Computed properties of SrTiSn2Si2 (Amm2)

The starting structure is that of YAlGe (Cmcm), with Y replaced by equal parts of Sr and Ti and Al replaced by Sn and Ge replaced by Si in one ordered arrangement.

Method
We optimised the atoms and lattice with plane-wave PBEsol in VASP, keeping the symmetry. For comparison we relaxed it with PBE (GPAW).

Computing times, on virtual CPUs of a shared server
Method | k-points | One run
PBEsol (VASP) | 5×9×9 | not given
PBE (GPAW) | 5×9×9 | 1.7 min on 4 CPUs
One run is the wall time to compute the 6-atom cell from scratch, at fixed geometry with those k-points, plus any analysis of its bands, orbitals and charges, which differs between methods.

A machine-learned potential finds that this structure, once disturbed, distorts and gains at least 180 meV per atom. The density of states is a broadened average over interpolated bands, and can be 20% or more from the value at the Fermi level itself.

Structure
The crystal is orthorhombic, Amm2 (No. 38), with a = 6.795 Å, b = 3.930 Å, c = 9.994 Å. Its sites are Si 2b (1/2, 0, 0.617), 2a (0, 0, 0.409); Ti 2b (1/2, 0, 0.310); Sr 2a (0, 0, 0.697); Sn 4c (0.272, 0, 0.984).

Properties
Property | Method and value
Formation energy (eV/atom) | PBEsol gives −0.041
Volume per atom (Å³) | PBEsol gives 22.24, PBE gives 23.27
Density of states at E_F (states/eV per atom) | PBEsol gives 0.70, PBE gives 0.73

It has no band gap in PBEsol, and the states at the Fermi level are mainly Ti d. The machine-learned potential SevenNet-l3i5 has no result, as it relaxes the parent to another structure.